Relaxed structures: FePd

One point defect at a time was put into FePd: Fe vacancy; Pd-on-Fe antisite; Pd vacancy. The perfect cell has 36 atoms. Its lattice was held, and the atoms relaxed.

A neutral Pd-on-Fe antisite in FePd (P63/mmc), 36-atom cell, spin-polarized, relaxed in PBEsol (VASP):
{"group": "P-6m2", "cell": {"a": 8.02, "c": 8.56}, "sites": [["Fe", "1c", "1/3", "2/3", 0], ["Fe", "1e", "2/3", "1/3", 0], ["Fe", "3k", 0.1123, 0.5562, 0.5], ["Fe", "3k", 0.1134, 0.2268, 0.5], ["Fe", "3k", 0.4454, 0.2227, 0.5], ["Fe", "6l", 0.3414, 0.0035, 0], ["Pd", "1a", 0, 0, 0], ["Pd", "6n", 0.2223, 0.4445, 0.2482], ["Pd", "6n", 0.2236, 0.1118, 0.2554], ["Pd", "6n", 0.5557, 0.1113, 0.2512]]}
